Computed properties of CaIrGa4 (Pmma)

The starting structure is a calculated one from the Alexandria database (agm002141375).

Method
Our DFT code relaxed the cell in r2SCAN, with our DFT code's soft PAW datasets, plane waves to 500 eV, Gaussian smearing of 0.1 eV. A copy was also relaxed with PBEsol (our DFT code) and the machine-learned potential PET-MAD-S 1.6.

Computing times, on virtual CPUs of a shared AMD EPYC server
Method | k-points | One run
r2SCAN (our DFT code) | 4×8×5 | 89 s on 1 CPU
r2SCAN (GPAW) | 4×8×5 | not given
PBEsol (our DFT code) | 4×8×5 | 67 s on 1 CPU
r2SCAN+SOC (our DFT code) | 4×8×5 | 53 s on 4 CPUs
HSE06 (our DFT code) | 4×8×5 | 46 s on 8 CPUs
HISS (our DFT code) | 4×8×5 | 58 s on 8 CPUs
PET-MAD-S 1.6 | n/a | under 1 s on 1 CPU
One run is the wall time to compute the 12-atom cell from scratch, at fixed geometry with those k-points, plus any analysis of its bands, orbitals and charges, which differs between methods.

The density of states is a broadened average over interpolated bands, and can be 20% or more from the value at the Fermi level itself.

Structure
data_CaIrGa4
_symmetry_space_group_name_H-M 'Pmma'
_symmetry_Int_Tables_number 51
_cell_length_a 7.847
_cell_length_b 4.026
_cell_length_c 6.933
_cell_angle_alpha 90
_cell_angle_beta 90
_cell_angle_gamma 90
loop_
_atom_site_label
_atom_site_fract_x
_atom_site_fract_y
_atom_site_fract_z
Ca1 0.25 0 0.3807
Ga1 0 0 0
Ga2 0.25 0.5 0.0585
Ga3 0.0636 0.5 0.6853
Ir1 0.75 0 0.1931

Properties
Property | Method and value
Formation energy (eV/atom) | r2SCAN gives −0.555, PBEsol gives −0.523, PET-MAD-S 1.6 gives −0.546
Volume per atom (Å³) | r2SCAN gives 18.25, PBEsol gives 17.97, PET-MAD-S 1.6 gives 18.41
Bulk modulus (GPa) | PBEsol gives 89, PET-MAD-S 1.6 gives 79
Density of states within 0.4 eV of E_F (states/eV per atom) | r2SCAN gives 0.24, PBEsol gives 0.26
Shear modulus (GPa) | PBEsol gives 48, PET-MAD-S 1.6 gives 45
Debye temperature from elasticity (K) | PBEsol gives 312, PET-MAD-S 1.6 gives 302
Highest phonon at Γ (cm⁻¹) | PBEsol gives 330, PET-MAD-S 1.6 gives 324

It has no band gap in r2SCAN. It has none in HSE06 or HISS either.

Stability
At 0 K, PBEsol finds no imaginary vibration at the zone centre.